Relaxed structures: Rb2MnCl4

In Rb2MnCl4, every Cl atom was replaced by F or I. Each began in the structure of Rb2MnCl4, and the atoms and the lattice relaxed within its symmetry.

Rb2MnCl4 (I4/mmm), spin-polarized, relaxed in HISS (our DFT code):
{"group": "I4/mmm", "cell": {"a": 5.067, "c": 16.185}, "sites": [["Cl", "4c", 0, 0.5, 0], ["Cl", "4e", 0, 0, 0.1558], ["Mn", "2a", 0, 0, 0], ["Rb", "4e", 0, 0, 0.3583]]}

Rb2MnCl4 (I4/mmm), spin-polarized, relaxed in LDA (CP2K):
{"group": "I4/mmm", "cell": {"a": 4.851, "c": 15.749}, "sites": [["Cl", "4c", 0, 0.5, 0], ["Cl", "4e", 0, 0, 0.156], ["Mn", "2a", 0, 0, 0], ["Rb", "4e", 0, 0, 0.3577]]}

Rb2MnF4 (I4/mmm), spin-polarized, relaxed in HSE06 (our DFT code):
{"group": "I4/mmm", "cell": {"a": 4.259, "c": 13.942}, "sites": [["F", "4c", 0, 0.5, 0], ["F", "4e", 0, 0, 0.1514], ["Mn", "2a", 0, 0, 0], ["Rb", "4e", 0, 0, 0.3533]]}

Rb2MnF4 (I4/mmm), spin-polarized, relaxed in HISS (our DFT code):
{"group": "I4/mmm", "cell": {"a": 4.239, "c": 13.872}, "sites": [["F", "4c", 0, 0.5, 0], ["F", "4e", 0, 0, 0.152], ["Mn", "2a", 0, 0, 0], ["Rb", "4e", 0, 0, 0.3534]]}

Rb2MnI4 (I4/mmm), spin-polarized, relaxed in HSE06 (our DFT code):
{"group": "I4/mmm", "cell": {"a": 5.84, "c": 18.181}, "sites": [["I", "4c", 0, 0.5, 0], ["I", "4e", 0, 0, 0.1587], ["Mn", "2a", 0, 0, 0], ["Rb", "4e", 0, 0, 0.3617]]}

Rb2MnI4 (I4/mmm), spin-polarized, relaxed in PBEsol (our DFT code):
{"group": "I4/mmm", "cell": {"a": 5.666, "c": 17.847}, "sites": [["I", "4c", 0, 0.5, 0], ["I", "4e", 0, 0, 0.1586], ["Mn", "2a", 0, 0, 0], ["Rb", "4e", 0, 0, 0.3616]]}

Rb2MnI4 (I4/mmm), spin-polarized, relaxed in r2SCAN (our DFT code):
{"group": "I4/mmm", "cell": {"a": 5.784, "c": 18.166}, "sites": [["I", "4c", 0, 0.5, 0], ["I", "4e", 0, 0, 0.1595], ["Mn", "2a", 0, 0, 0], ["Rb", "4e", 0, 0, 0.3615]]}

Rb2MnI4 (I4/mmm), spin-polarized, relaxed in HISS (our DFT code):
{"group": "I4/mmm", "cell": {"a": 5.837, "c": 18.102}, "sites": [["I", "4c", 0, 0.5, 0], ["I", "4e", 0, 0, 0.1593], ["Mn", "2a", 0, 0, 0], ["Rb", "4e", 0, 0, 0.3619]]}

Rb2MnI4 (I4/mmm), spin-polarized, relaxed in LDA (CP2K):
{"group": "I4/mmm", "cell": {"a": 5.583, "c": 17.598}, "sites": [["I", "4c", 0, 0.5, 0], ["I", "4e", 0, 0, 0.1604], ["Mn", "2a", 0, 0, 0], ["Rb", "4e", 0, 0, 0.3614]]}
